Crystal record: YPtSiGe (Amm2)

This crystal was derived from YPtSi2 (Cmcm) by making a 1 + 1 superlattice of Si and Ge (001) planes (on the ordered crystal's own axes).

How was it computed?
The geometry is from r2SCAN (VASP, 500 eV cutoff) under symmetry constraints. Single-point runs followed with RPA@r2SCAN (VASP). Values from PBEsol (GPAW) follow a separate relaxation.

Computing times, on virtual CPUs of a shared Intel Xeon server
Method | k-points | One run
r2SCAN (VASP) | 8×8×8 | not given
r2SCAN (GPAW) | 8×8×8 | 6.6 min on 8 CPUs
PBEsol (GPAW) | 8×8×8 | 2.4 min on 6 CPUs
r2SCAN+rVV10 (VASP) | 8×8×8 | not given
OFR2 (VASP) | 8×8×8 | not given
RPA@r2SCAN (VASP) | n/a | not given
One run is the wall time to compute the 8-atom cell from scratch, at fixed geometry with those k-points, plus any analysis of its bands, orbitals and charges, which differs between methods. The RPA's time for a cell covers about twenty starts of its program, on the primitive cell and several k-meshes, which count as one run.

The RPA's numerical error is about 5 meV per atom in a crystal with a clear gap and 15 in one without, or at times three times that, so it doesn't resolve smaller differences. The density of states is a broadened average over interpolated bands, and can be 20% or more from the value at the Fermi level itself. The k-mesh alone can make changes of about 3% in the density of states, so its trend here is hardly resolved.

Where are the atoms?
Orthorhombic, Amm2 (No. 38), with a = 4.244 Å, b = 4.140 Å, c = 17.130 Å
Ge 2a (0, 0, 0.4672), 2a (0, 0, 0.7478)
Si 2b (1/2, 0, 0.5359), 2b (1/2, 0, 0.2510)
Y 2a (0, 0, 0.1034), 2b (1/2, 0, 0.8973)
Pt 2a (0, 0, 0.3244), 2b (1/2, 0, 0.6730)

What does the calculation predict?
Formation energy (eV/atom): r2SCAN gives −0.959, PBEsol gives −0.934, RPA@r2SCAN gives −0.879
Volume per atom (Å³): r2SCAN gives 18.81, PBEsol gives 18.51
Density of states within 0.4 eV of E_F (states/eV per atom): r2SCAN gives 0.29, PBEsol gives 0.33

It has no band gap in r2SCAN.

What is known of its stability?
At 0 K, the machine-learned potential PET-OMAD-S finds no imaginary vibration in a supercell of 32 atoms.